Relaxed structures: PbHgSeTe

Hydrostatic pressure was applied to PbHgSeTe. The atoms and the lattice relaxed at each pressure.

PbHgSeTe (R3m), unstable to distortion according to a learned potential, relaxed in r2SCAN (our DFT code):
{"group": "R3m", "cell": {"a": 4.423, "c": 21.255}, "sites": [["Hg", "3a", 0, 0, 0.2569], ["Pb", "3a", 0, 0, 0.7605], ["Se", "3a", 0, 0, 0.4971], ["Te", "3a", 0, 0, 0.9854]]}

PbHgSeTe (R3m), unstable to distortion according to a learned potential, relaxed in LDA (VASP):
{"group": "R3m", "cell": {"a": 4.275, "c": 20.495}, "sites": [["Hg", "3a", 0, 0, 0.7541], ["Pb", "3a", 0, 0, 0.2438], ["Se", "3a", 0, 0, 0.4951], ["Te", "3a", 0, 0, 0.0069]]}

PbHgSeTe (R3m), unstable to distortion according to a learned potential, relaxed in rSCAN (VASP):
{"group": "R3m", "cell": {"a": 4.407, "c": 21.104}, "sites": [["Hg", "3a", 0, 0, 0.254], ["Pb", "3a", 0, 0, 0.7595], ["Se", "3a", 0, 0, 0.4987], ["Te", "3a", 0, 0, 0.9879]]}

PbHgSeTe (R3m), at 0.5 GPa, relaxed in r2SCAN (our DFT code):
{"group": "R3m", "cell": {"a": 4.37, "c": 20.914}, "sites": [["Hg", "3a", 0, 0, 0.7498], ["Pb", "3a", 0, 0, 0.2422], ["Se", "3a", 0, 0, 0.4984], ["Te", "3a", 0, 0, 0.0096]]}

PbHgSeTe (R3m), at 0.5 GPa, relaxed in PBEsol (our DFT code):
{"group": "R3m", "cell": {"a": 4.294, "c": 20.607}, "sites": [["Hg", "3a", 0, 0, 0.2459], ["Pb", "3a", 0, 0, 0.756], ["Se", "3a", 0, 0, 0.5049], ["Te", "3a", 0, 0, 0.9931]]}

PbHgSeTe (R3m), at 0.5 GPa, relaxed in LDA (VASP):
{"group": "R3m", "cell": {"a": 4.265, "c": 20.426}, "sites": [["Hg", "3a", 0, 0, 0.2457], ["Pb", "3a", 0, 0, 0.7562], ["Se", "3a", 0, 0, 0.5049], ["Te", "3a", 0, 0, 0.9932]]}

PbHgSeTe (R3m), at 1 GPa, relaxed in r2SCAN (our DFT code):
{"group": "R3m", "cell": {"a": 4.348, "c": 20.815}, "sites": [["Hg", "3a", 0, 0, 0.2481], ["Pb", "3a", 0, 0, 0.7569], ["Se", "3a", 0, 0, 0.503], ["Te", "3a", 0, 0, 0.992]]}

PbHgSeTe (R3m), at 1 GPa, relaxed in PBEsol (our DFT code):
{"group": "R3m", "cell": {"a": 4.282, "c": 20.541}, "sites": [["Hg", "3a", 0, 0, 0.2457], ["Pb", "3a", 0, 0, 0.756], ["Se", "3a", 0, 0, 0.5051], ["Te", "3a", 0, 0, 0.9933]]}

PbHgSeTe (R3m), at 1 GPa, relaxed in LDA (VASP):
{"group": "R3m", "cell": {"a": 4.255, "c": 20.365}, "sites": [["Hg", "3a", 0, 0, 0.7544], ["Pb", "3a", 0, 0, 0.2439], ["Se", "3a", 0, 0, 0.495], ["Te", "3a", 0, 0, 0.0068]]}

PbHgSeTe (R3m), at 1.5 GPa, relaxed in r2SCAN (our DFT code):
{"group": "R3m", "cell": {"a": 4.333, "c": 20.744}, "sites": [["Hg", "3a", 0, 0, 0.2474], ["Pb", "3a", 0, 0, 0.7566], ["Se", "3a", 0, 0, 0.5035], ["Te", "3a", 0, 0, 0.9925]]}

PbHgSeTe (R3m), at 1.5 GPa, relaxed in PBEsol (our DFT code):
{"group": "R3m", "cell": {"a": 4.271, "c": 20.476}, "sites": [["Hg", "3a", 0, 0, 0.2455], ["Pb", "3a", 0, 0, 0.7559], ["Se", "3a", 0, 0, 0.5052], ["Te", "3a", 0, 0, 0.9934]]}

PbHgSeTe (R3m), at 1.5 GPa, relaxed in LDA (VASP):
{"group": "R3m", "cell": {"a": 4.245, "c": 20.306}, "sites": [["Hg", "3a", 0, 0, 0.7545], ["Pb", "3a", 0, 0, 0.2439], ["Se", "3a", 0, 0, 0.4949], ["Te", "3a", 0, 0, 0.0067]]}

PbHgSeTe (R3m), at 1.5 GPa, relaxed in rSCAN (VASP):
{"group": "R3m", "cell": {"a": 4.339, "c": 20.734}, "sites": [["Hg", "3a", 0, 0, 0.7525], ["Pb", "3a", 0, 0, 0.2432], ["Se", "3a", 0, 0, 0.497], ["Te", "3a", 0, 0, 0.0073]]}
